Pb3SiGe4 (Pmm2)

This crystal was derived from Sn3Ge5 (Pmm2; itself made from Ge by substitution) by replacing Sn by Pb, then replacing 20% of the Ge by Si in an ordered pattern.

Our DFT code relaxed the cell in r2SCAN, with our DFT code's soft PAW datasets, plane waves to 500 eV, Gaussian smearing of 0.1 eV. A copy was also relaxed with PBEsol (our DFT code) and the machine-learned potential PET-MAD-S 1.6.

Computing times, on virtual CPUs of a shared AMD EPYC server
Method | k-points | One run
r2SCAN (our DFT code) | 10×5×7 | 2.2 min on 1 CPU
PBEsol (our DFT code) | 10×5×7 | 85 s on 1 CPU
r2SCAN+rVV10 (VASP) | 10×5×7 | not given
HSE06 (our DFT code) | 8×4×6 | 65 s on 8 CPUs
PET-MAD-S 1.6 | n/a | 1 s on 1 CPU
One run is the wall time to compute the 8-atom cell from scratch, at fixed geometry with those k-points, plus any analysis of its bands, orbitals and charges, which differs between methods.

The density of states is a broadened average over interpolated bands, and can be 20% or more from the value at the Fermi level itself.

data_Pb3SiGe4
_symmetry_space_group_name_H-M 'Pmm2'
_symmetry_Int_Tables_number 25
_cell_length_a 4.213
_cell_length_b 8.711
_cell_length_c 6.292
_cell_angle_alpha 90
_cell_angle_beta 90
_cell_angle_gamma 90
loop_
_atom_site_label
_atom_site_fract_x
_atom_site_fract_y
_atom_site_fract_z
Si1 0 0 0.9708
Ge1 0.5 0.2329 0.5227
Ge2 0 0.2246 0.7426
Pb1 0.5 0 0.2301
Pb2 0 0.5 0.9686
Pb3 0.5 0.5 0.3

Property | r2SCAN | PBEsol | PET-MAD-S 1.6
Formation energy (eV/atom) | 0.220 | 0.253 | 0.213
Volume per atom (Å³) | 28.86 | 28.60 | 29.06
Bulk modulus (GPa) | n/a | 48 | 49
Density of states within 0.4 eV of E_F (states/eV per atom) | 0.18 | 0.22 | n/a
Shear modulus (GPa) | n/a | 19 | 22
Debye temperature from elasticity (K) | n/a | 184 | 194

It has no band gap in r2SCAN. It has none in HSE06 either.

At 0 K, r2SCAN finds no imaginary vibration at the zone centre. In r2SCAN it is unstable against its elements.